RuNiGe2 (P21/m)

The starting structure is that of NiGe (Pnma), with 1/2 of the Ni replaced by Ru in one ordered arrangement.

We optimised the atoms and lattice with plane-wave PBEsol in VASP, keeping the symmetry. For comparison we relaxed it with the machine-learned potential PET-OMat-S.

Computing times, on virtual CPUs of a shared server
Method | k-points | Work | Runs | Total CPU time
PBEsol (VASP) | 10×5×1 or 6×12×6 | 4 cells of 8 to 24 atoms, relaxed | 63 | 26 h
r2SCAN (VASP) | 10×5×1 or 6×12×6 | 4 cells of 8 to 24 atoms, fixed geometry | 10 | 7.8 h
PET-OMat-S | n/a | 4 cells of 8 to 24 atoms, relaxed, some with phonons and elastic constants | 76 | 2 min
This crystal was computed as one of a series. A total includes any relaxation, mostly from another method's geometry, and further runs for band edges, spin states, other properties or references, whose cells and meshes can differ.

The properties listed below are for a state with no moment on Ni. The density of states is a broadened average over interpolated bands, and can be 20% or more from the value at the Fermi level itself.

The crystal is monoclinic (P21/m). Its primitive cell in extended XYZ format, in Å:
8
Lattice="5.6665 0 0.0198 0 3.1048 0 0.0221 0 6.3187" pbc="T T T"
Ni 2.881 0.776 4.414
Ni 2.808 2.329 1.925
Ge 3.893 0.776 0.447
Ge 1.796 2.329 5.892
Ge 1.138 0.776 2.807
Ge 4.551 2.329 3.532
Ru 0.028 0.776 5.081
Ru 5.661 2.329 1.258

Property | Method and value
Formation energy (eV/atom) | PBEsol gives −0.312, PET-OMat-S gives −0.246
Volume per atom (Å³) | PBEsol gives 13.90, PET-OMat-S gives 14.46
Bulk modulus (GPa) | PET-OMat-S gives 148
Density of states at E_F (states/eV per atom) | PBEsol gives 0.42

It has no band gap in PBEsol, and the states at the Fermi level are mainly Ru d and Ni d.

At 0 K, PET-OMat-S finds no imaginary vibration in a supercell of 16 atoms.